Relaxed structures: Hf

In pure Hf, every Hf atom was replaced by Ti or Zr. Each began in the structure of Hf, and the atoms and the lattice relaxed within its symmetry.

Hf (Fm-3m), relaxed in LDA (Quantum ESPRESSO):
{"group": "Fm-3m", "cell": {"a": 4.367}, "sites": [["Hf", "4a", 0, 0, 0]]}

Hf (Fm-3m), relaxed in SCAN (GPAW):
{"group": "Fm-3m", "cell": {"a": 4.429}, "sites": [["Hf", "4a", 0, 0, 0]]}

Hf (Fm-3m), relaxed in optB88-vdW (CP2K):
{"group": "Fm-3m", "cell": {"a": 4.471}, "sites": [["Hf", "4a", 0, 0, 0]]}

Zr (Fm-3m), relaxed in SCAN (GPAW):
{"group": "Fm-3m", "cell": {"a": 4.522}, "sites": [["Zr", "4a", 0, 0, 0]]}

Zr (Fm-3m), relaxed in optB88-vdW (CP2K):
{"group": "Fm-3m", "cell": {"a": 4.519}, "sites": [["Zr", "4a", 0, 0, 0]]}
